NdIrInGa4 (P4/mmm)

This crystal was built from YIrInGa4 (P4/mmm) by replacing Y by Nd.

The geometry is from PBEsol (VASP, 500 eV cutoff) under symmetry constraints. Single-point runs followed with r2SCAN (VASP). Values from the machine-learned potential SevenNet-l3i5 follow a separate relaxation.

Computing times, on virtual CPUs of a shared Intel Xeon server
Method | k-points | One run
PBEsol (VASP) | 9×9×6 | 91 s on 12 CPUs
r2SCAN (VASP) | 9×9×6 | 12 min on 6 CPUs
SevenNet-l3i5 | n/a | under 1 s on 1 CPU
One run is the wall time to compute the 7-atom cell from scratch, at fixed geometry with those k-points, plus any analysis of its bands, orbitals and charges, which differs between methods.

PBEsol: Without U the 4f levels lie too near the Fermi level. r2SCAN: Without U the 4f levels lie too near the Fermi level. The density of states is a broadened average over interpolated bands, and can be 20% or more from the value at the Fermi level itself. The spins were started parallel, and another order may lie lower. A review of the runs doubts the density of states, spin moment per atom and formation energy from r2SCAN (VASP), as the run may have ended in a false, metastable or unconverged electronic or spin state.

The crystal is tetragonal (P4/mmm). Its primitive cell in JSON:
{"lattice_angstrom": [[4.4193, 0.0, 0.0], [0.0, 4.4193, 0.0], [0.0, 0.0, 6.8212]], "species": ["Ga", "Ga", "Ga", "Ga", "Nd", "In", "Ir"], "fractional": [[0.0, 0.5, 0.3071], [0.0, 0.5, 0.6929], [0.5, 0.0, 0.3071], [0.5, 0.0, 0.6929], [0.0, 0.0, 0.0], [0.5, 0.5, 0.0], [0.0, 0.0, 0.5]]}

Property | Method and value
Formation energy (eV/atom) | PBEsol gives −0.572, SevenNet-l3i5 gives −0.540
Spin moment per atom (μB) | PBEsol gives 0.47, r2SCAN gives 0.04
Volume per atom (Å³) | PBEsol gives 19.03, SevenNet-l3i5 gives 20.03
Bulk modulus (GPa) | SevenNet-l3i5 gives 89
Density of states at E_F (states/eV per atom) | PBEsol gives 0.93, r2SCAN gives 2.02

It has no band gap in PBEsol, and the states at the Fermi level are mainly Nd f.

At 0 K, SevenNet-l3i5 finds a vibration that is very soft or unstable.